Relaxed structures: TaAs2

In TaAs2, a fraction x of the As atoms was replaced by Sb. Every composition used one cell of 12 atoms with 8 of these sites, and the atoms and the lattice relaxed.

TaAs2 (P-1), relaxed in r2SCAN (VASP):
{"group": "P-1", "cell": {"a": 3.419, "b": 4.987, "c": 7.033, "alpha": 91.45, "beta": 104.06, "gamma": 110.04}, "sites": [["As", "2i", 0.2997, 0.7049, 0.8942], ["As", "2i", 0.3879, 0.2481, 0.5279], ["Ta", "2i", 0.0389, 0.8815, 0.1962]]}

TaAs2 (P-1), relaxed in PBEsol (ABINIT):
{"group": "P-1", "cell": {"a": 3.37, "b": 4.964, "c": 6.991, "alpha": 91.75, "beta": 103.94, "gamma": 109.83}, "sites": [["As", "2i", 0.2969, 0.7023, 0.8914], ["As", "2i", 0.3869, 0.2468, 0.5274], ["Ta", "2i", 0.0384, 0.8813, 0.1953]]}

Ta4SbAs7 (P1), relaxed in PBEsol (ABINIT):
12
Lattice="-4.7262 1.697 -0.019 0.0014 6.7917 0.0022 -0.8451 -1.7003 -6.8226" pbc="T T T"
As -2.122 -0.003 -6.073
As -2.135 3.394 -6.096
Ta -4.797 6.797 -5.557
Ta -4.843 3.381 -5.512
As -4.007 1.701 -3.619
As -4.149 5.08 -3.642
As -1.569 1.681 -3.216
Sb -1.643 5.117 -3.247
Ta -0.687 0.035 -1.294
Ta -0.697 3.362 -1.295
As -3.371 3.404 -0.738
As -3.4 6.782 -0.747

TaSbAs (P1), relaxed in r2SCAN (VASP):
12
Lattice="-4.9413 1.772 0.0201 -0.0004 7.0869 0.0003 -0.8247 -1.772 -6.996" pbc="T T T"
Sb -2.289 0 -6.238
Sb -2.289 3.543 -6.238
Ta -5.076 3.544 -5.651
Ta -5.076 7.087 -5.651
Sb -4.062 1.772 -3.67
Sb -4.062 5.316 -3.67
As -1.463 1.771 -3.266
As -1.463 5.315 -3.265
Ta -0.756 0 -1.385
Ta -0.757 3.543 -1.385
As -3.653 3.543 -0.717
As -3.653 7.087 -0.717

TaSbAs (P1), relaxed in PBEsol (ABINIT):
12
Lattice="-4.9192 1.7477 0.0129 -0.0006 6.989 0.0004 -0.8309 -1.7476 -6.9441" pbc="T T T"
Sb -2.297 0 -6.169
Sb -2.298 3.494 -6.169
Ta -5.062 3.495 -5.622
Ta -5.063 6.989 -5.622
Sb -4.047 1.748 -3.645
Sb -4.047 5.242 -3.645
As -1.455 1.747 -3.25
As -1.455 5.241 -3.25
Ta -0.762 0 -1.368
Ta -0.762 3.494 -1.368
As -3.628 3.494 -0.738
As -3.629 6.989 -0.737

Ta2Sb3As (P1), relaxed in r2SCAN (VASP):
12
Lattice="-5.0311 1.8131 0.012 -0.0008 7.2503 0.0005 -0.8523 -1.813 -7.0603" pbc="T T T"
Sb -2.32 0 -6.281
Sb -2.32 3.625 -6.281
Ta -5.192 3.625 -5.651
Ta -5.193 7.251 -5.651
Sb -4.167 1.814 -3.726
Sb -4.167 5.439 -3.726
As -1.522 1.811 -3.279
As -1.523 5.437 -3.279
Ta -0.793 0 -1.419
Ta -0.794 3.625 -1.419
Sb -3.656 3.625 -0.787
Sb -3.657 7.251 -0.787

Ta2Sb3As (P1), relaxed in PBEsol (ABINIT):
12
Lattice="-5.0091 1.7862 0.001 -0.0011 7.1419 0.0006 -0.8638 -1.786 -7.0083" pbc="T T T"
Sb -2.333 0 -6.212
Sb -2.334 3.571 -6.212
Ta -5.184 3.571 -5.628
Ta -5.185 7.142 -5.628
Sb -4.155 1.787 -3.706
Sb -4.156 5.358 -3.705
As -1.516 1.784 -3.263
As -1.517 5.355 -3.263
Ta -0.797 0 -1.4
Ta -0.797 3.571 -1.399
Sb -3.636 3.571 -0.812
Sb -3.636 7.142 -0.812

TaSb2 (P-1), relaxed in r2SCAN (VASP):
{"group": "P-1", "cell": {"a": 3.691, "b": 5.461, "c": 7.49, "alpha": 91.71, "beta": 104.26, "gamma": 109.74}, "sites": [["Sb", "2i", 0.2946, 0.6993, 0.8899], ["Sb", "2i", 0.3862, 0.238, 0.5348], ["Ta", "2i", 0.0384, 0.8873, 0.1893]]}

TaSb2 (P-1), relaxed in PBEsol (ABINIT):
{"group": "P-1", "cell": {"a": 3.634, "b": 5.427, "c": 7.429, "alpha": 92.01, "beta": 104.15, "gamma": 109.54}, "sites": [["Sb", "2i", 0.2915, 0.6967, 0.8863], ["Sb", "2i", 0.3863, 0.2386, 0.5345], ["Ta", "2i", 0.0377, 0.8869, 0.1883]]}
